Relaxed structures: Sr3In4Al2

Films of Sr3In4Al2 with (010) faces were cut to different thicknesses. Each has the bulk's composition, and bare surfaces. Indices refer to the conventional cell of the ordered crystal (C2/m). The in-plane lattice was held at the bulk's, and all atoms relaxed.

Sr3In4Al2 (C2/m), relaxed in r2SCAN:
{"group": "C2/m", "cell": {"a": 11.844, "b": 4.887, "c": 9.473, "beta": 106.87}, "sites": [["Al", "4i", 0.1658, 0.5, 0.3261], ["In", "4i", 0.1005, 0, 0.4263], ["In", "4i", 0.2183, 0.5, 0.0605], ["Sr", "2a", 0, 0, 0], ["Sr", "4i", 0.1354, 0.5, 0.6831]]}

Sr3In4Al2 (C2/m), relaxed in r2SCAN+D3(BJ)-ATM:
{"group": "C2/m", "cell": {"a": 11.777, "b": 4.87, "c": 9.418, "beta": 107.15}, "sites": [["Al", "4i", 0.165, 0.5, 0.3257], ["In", "4i", 0.0995, 0, 0.4251], ["In", "4i", 0.2184, 0.5, 0.0606], ["Sr", "2a", 0, 0, 0], ["Sr", "4i", 0.1359, 0.5, 0.6827]]}

The (010) surface of Sr3In4Al2 (C2/m), 4.9 Å film, relaxed in r2SCAN:
18
Lattice="9.4723 0.1331 0 -3.5969 11.2849 0 0 0 15.4333" pbc="T T F"
Sr 6.001 2.908 5.864
Sr -0.126 8.51 5.864
Al 2.728 3.063 6.319
Al 3.148 8.355 6.319
In 0.024 3.678 6.607
In 5.852 7.74 6.607
Sr 0 0 6.745
In 3.372 0.546 7.566
In 2.503 10.872 7.566
In 4.302 5.23 7.867
In 1.573 6.188 7.867
Sr -1.798 5.642 8.688
In 7.65 2.097 8.826
In -1.775 9.321 8.826
Al 4.946 2.713 9.114
Al 0.929 8.705 9.114
Sr 1.673 2.868 9.57
Sr 4.203 8.55 9.57

The (010) surface of Sr3In4Al2 (C2/m), 4.9 Å film, relaxed in PBEsol:
18
Lattice="9.344 0.019 0 -3.6812 11.0804 0 0 0 15.4333" pbc="T T F"
Sr 5.887 2.73 5.879
Sr -0.224 8.369 5.879
Al 2.651 2.962 6.323
Al 3.011 8.138 6.323
In -0.047 3.588 6.617
In 5.71 7.512 6.617
Sr 0 0 6.735
In 3.307 0.487 7.622
In 2.356 10.613 7.622
In 4.197 5.072 7.812
In 1.466 6.027 7.812
Sr -1.841 5.54 8.699
In 7.55 1.971 8.816
In -1.888 9.128 8.816
Al 4.852 2.598 9.11
Al 0.811 8.502 9.11
Sr 1.616 2.829 9.554
Sr 4.047 8.271 9.554

The (010) surface of Sr3In4Al2 (C2/m), 4.9 Å film, relaxed in r2SCAN+D3(BJ)-ATM:
18
Lattice="9.4161 0.1112 0 -3.6007 11.2139 0 0 0 15.4333" pbc="T T F"
Sr 5.978 2.919 5.855
Sr -0.162 8.406 5.855
Al 2.709 3.053 6.336
Al 3.106 8.272 6.336
In 0.008 3.668 6.61
In 5.807 7.657 6.61
Sr 0 0 6.709
In 3.346 0.524 7.55
In 2.47 10.801 7.55
In 4.27 5.195 7.883
In 1.546 6.131 7.883
Sr -1.8 5.607 8.724
In 7.607 2.05 8.823
In -1.792 9.275 8.823
Al 4.907 2.665 9.097
Al 0.909 8.66 9.097
Sr 1.638 2.799 9.578
Sr 4.178 8.526 9.578

The (010) surface of Sr3In4Al2 (C2/m), 7.3 Å film, relaxed in r2SCAN:
27
Lattice="9.4723 0.1331 0 -3.5969 11.2849 0 0 0 17.8666" pbc="T T F"
Sr 6.109 1.574 6.362
Al 2.754 2.032 6.42
In 0.046 2.547 6.429
In 4.059 4.592 6.392
In 1.816 6.826 6.392
In 5.83 8.871 6.429
Al 3.121 9.386 6.42
Sr -0.234 9.844 6.362
Sr -1.798 5.642 6.582
Sr 0 0 8.933
In 3.612 1.159 8.933
In 7.863 3.189 8.933
Al 5.125 3.785 8.933
Sr 1.669 4.294 8.933
Sr 4.207 7.124 8.933
Al 0.751 7.633 8.933
In -1.987 8.229 8.933
In 2.263 10.259 8.933
Sr -1.798 5.642 11.285
Al 2.754 2.032 11.447
In 0.046 2.547 11.438
In 5.83 8.871 11.438
Al 3.121 9.386 11.447
Sr 6.109 1.574 11.505
In 4.059 4.592 11.475
In 1.816 6.826 11.475
Sr -0.234 9.844 11.505

The (010) surface of Sr3In4Al2 (C2/m), 7.3 Å film, relaxed in PBEsol:
27
Lattice="9.344 0.019 0 -3.6812 11.0804 0 0 0 17.8666" pbc="T T F"
Sr 6.003 1.492 6.37
Al 2.713 1.942 6.437
In 0.015 2.518 6.416
In 3.985 4.505 6.408
In 1.678 6.595 6.408
In 5.648 8.581 6.416
Al 2.949 9.158 6.437
Sr -0.34 9.607 6.37
Sr -1.841 5.54 6.634
Sr 0 0 8.933
In 3.536 1.038 8.933
In 7.714 3.003 8.933
Al 5.012 3.66 8.933
Sr 1.614 4.137 8.933
Sr 4.048 6.963 8.933
Al 0.651 7.44 8.933
In -2.052 8.096 8.933
In 2.127 10.062 8.933
Sr -1.841 5.54 11.232
Al 2.713 1.942 11.43
Al 2.949 9.158 11.43
Sr 6.003 1.492 11.496
In 0.015 2.518 11.451
In 3.985 4.505 11.458
In 1.678 6.595 11.458
In 5.648 8.581 11.451
Sr -0.34 9.607 11.496

The (010) surface of Sr3In4Al2 (C2/m), 7.3 Å film, relaxed in r2SCAN+D3(BJ)-ATM:
27
Lattice="9.4161 0.1112 0 -3.6007 11.2139 0 0 0 17.8666" pbc="T T F"
Sr 6.069 1.561 6.349
Sr -0.253 9.765 6.349
Al 2.725 2.003 6.434
In 0.025 2.529 6.41
In 4.029 4.559 6.395
In 1.787 6.766 6.395
In 5.79 8.796 6.41
Al 3.091 9.322 6.434
Sr -1.8 5.607 6.574
Sr 0 0 8.933
In 3.587 1.124 8.933
In 7.809 3.149 8.933
Al 5.082 3.748 8.933
Sr 1.645 4.245 8.933
Sr 4.17 7.08 8.933
Al 0.733 7.577 8.933
In -1.993 8.177 8.933
In 2.229 10.201 8.933
Sr -1.8 5.607 11.293
Al 2.725 2.003 11.433
Al 3.091 9.322 11.433
Sr 6.069 1.561 11.517
In 0.025 2.529 11.457
In 4.029 4.559 11.472
In 1.787 6.766 11.472
In 5.79 8.796 11.457
Sr -0.253 9.765 11.517

The (010) surface of Sr3In4Al2 (C2/m), 9.7 Å film, relaxed in r2SCAN:
36
Lattice="9.4723 0.1331 0 -3.5969 11.2849 0 0 0 20.2999" pbc="T T F"
Sr 6.066 1.589 6.336
Sr -0.19 9.829 6.336
Al 2.68 2.016 6.382
In -0.014 2.533 6.407
In 3.98 4.581 6.382
In 1.895 6.837 6.382
In 5.889 8.885 6.407
Al 3.195 9.402 6.382
Sr -1.798 5.642 6.488
In 7.86 3.219 8.826
In -1.984 8.2 8.826
In 3.603 1.199 8.875
Al 5.112 3.811 8.877
Al 0.763 7.607 8.877
In 2.272 10.219 8.875
Sr 0 0 8.988
Sr 1.625 4.251 8.986
Sr 4.251 7.167 8.986
Sr 6.049 1.524 11.314
Sr -1.798 5.642 11.311
Sr -0.174 9.894 11.314
Al 2.562 1.965 11.423
In 4.071 4.577 11.424
In 1.805 6.841 11.424
Al 3.314 9.453 11.423
In -0.186 2.557 11.474
In 6.061 8.861 11.474
Sr 0 0 13.812
In 3.694 1.195 13.918
In 7.688 3.243 13.893
Al 4.993 3.76 13.918
Al 0.882 7.658 13.918
In -1.812 8.175 13.893
In 2.181 10.223 13.918
Sr 1.608 4.186 13.964
Sr 4.267 7.232 13.964

The (010) surface of Sr3In4Al2 (C2/m), 9.7 Å film, relaxed in PBEsol:
36
Lattice="9.344 0.019 0 -3.6812 11.0804 0 0 0 20.2999" pbc="T T F"
In -0.039 2.557 6.344
In 5.702 8.542 6.344
Sr 5.965 1.528 6.353
Al 2.637 1.921 6.406
In 3.925 4.495 6.393
In 1.738 6.604 6.393
Al 3.025 9.178 6.406
Sr -0.302 9.572 6.353
Sr -1.841 5.54 6.521
Sr 0 0 8.898
In 3.539 1.077 8.884
In 7.72 3.065 8.864
Al 4.999 3.693 8.891
Al 0.664 7.406 8.891
In -2.057 8.035 8.864
In 2.124 10.022 8.884
Sr 1.581 4.101 8.981
Sr 4.082 6.998 8.981
Sr 5.922 1.458 11.319
Sr -0.26 9.641 11.319
Al 2.505 1.866 11.409
In -0.216 2.495 11.436
In 3.965 4.482 11.416
Sr -1.841 5.54 11.402
In 1.698 6.617 11.416
In 5.879 8.605 11.436
Al 3.158 9.233 11.409
Sr 0 0 13.779
In 3.578 1.064 13.907
Al 4.866 3.638 13.894
Sr 1.539 4.031 13.947
Sr 4.124 7.068 13.947
Al 0.797 7.461 13.894
In 2.084 10.036 13.907
In 7.543 3.002 13.956
In -1.88 8.097 13.956

The (010) surface of Sr3In4Al2 (C2/m), 9.7 Å film, relaxed in r2SCAN+D3(BJ)-ATM:
36
Lattice="9.4161 0.1112 0 -3.6007 11.2139 0 0 0 20.2999" pbc="T T F"
Sr 6.028 1.577 6.33
Sr -0.212 9.748 6.33
Al 2.656 1.985 6.399
In -0.026 2.535 6.384
In 3.954 4.548 6.388
In 1.862 6.777 6.388
In 5.842 8.791 6.384
Al 3.16 9.34 6.399
Sr -1.8 5.607 6.481
In 7.806 3.178 8.838
In -1.99 8.147 8.838
In 3.581 1.165 8.882
Al 5.074 3.778 8.883
Al 0.742 7.547 8.883
In 2.235 10.16 8.882
Sr 0 0 8.963
Sr 1.608 4.209 8.983
Sr 4.208 7.116 8.983
Sr 6.008 1.509 11.317
Sr -1.8 5.607 11.337
Sr -0.193 9.816 11.317
Al 2.542 1.94 11.417
In 4.035 4.553 11.418
In 1.781 6.772 11.418
Al 3.273 9.385 11.417
In -0.19 2.54 11.462
In 6.006 8.785 11.462
Sr 0 0 13.819
In 3.662 1.17 13.912
In 7.642 3.184 13.916
Al 4.96 3.733 13.901
Al 0.855 7.592 13.901
In -1.826 8.142 13.916
In 2.153 10.155 13.912
Sr 1.588 4.141 13.969
Sr 4.227 7.184 13.969
